Relaxed structures: Pb2ZrTiO6

Shear strain was applied to Pb2ZrTiO6 between [001] and [100]. The strain is the decrease of the right angle between them, in hundredths of a radian. Indices refer to the conventional cell of the ordered crystal (Pmm2). On the tetragonal axes of the simpler crystal in which Ti and Zr aren't told apart, [001] is of the type <001> and [100] is of the type <100>. Only the atoms relaxed in the strained cells.

Pb2ZrTiO6 (Pmm2), +1.5% shear strain between [001] and [100], relaxed in PBE (VASP):
{"group": "Pm", "cell": {"a": 4.035, "b": 7.987, "c": 4.451, "beta": 90.86}, "sites": [["O", "1a", 0.0068, 0, 0.4929], ["O", "1a", 0.5053, 0, 0.9803], ["O", "1b", 0.0033, 0.5, 0.4792], ["O", "1b", 0.5099, 0.5, 0.0175], ["O", "2c", 0.5096, 0.2387, 0.4859], ["Pb", "2c", 0.9831, 0.2417, 0.1381], ["Ti", "1a", 0.4872, 0, 0.5855], ["Zr", "1b", 0.5023, 0.5, 0.5771]]}

Pb2ZrTiO6 (Pmm2), +3% shear strain between [001] and [100], relaxed in PBE (VASP):
{"group": "Pm", "cell": {"a": 4.035, "b": 7.987, "c": 4.451, "beta": 91.72}, "sites": [["O", "1a", 0.0099, 0, 0.4935], ["O", "1a", 0.5105, 0, 0.9812], ["O", "1b", 0.0046, 0.5, 0.4795], ["O", "1b", 0.5146, 0.5, 0.0173], ["O", "2c", 0.5147, 0.2386, 0.487], ["Pb", "2c", 0.9721, 0.2417, 0.1366], ["Ti", "1a", 0.4837, 0, 0.5854], ["Zr", "1b", 0.5033, 0.5, 0.5763]]}

Pb2ZrTiO6 (Pmm2), +4.5% shear strain between [001] and [100], relaxed in PBE (VASP):
{"group": "Pm", "cell": {"a": 4.035, "b": 7.987, "c": 4.452, "beta": 92.58}, "sites": [["O", "1a", 0.0123, 0, 0.4941], ["O", "1a", 0.5146, 0, 0.9821], ["O", "1b", 0.0055, 0.5, 0.48], ["O", "1b", 0.5175, 0.5, 0.0172], ["O", "2c", 0.5187, 0.2385, 0.4881], ["Pb", "2c", 0.9635, 0.2417, 0.1352], ["Ti", "1a", 0.4815, 0, 0.5851], ["Zr", "1b", 0.5041, 0.5, 0.5755]]}
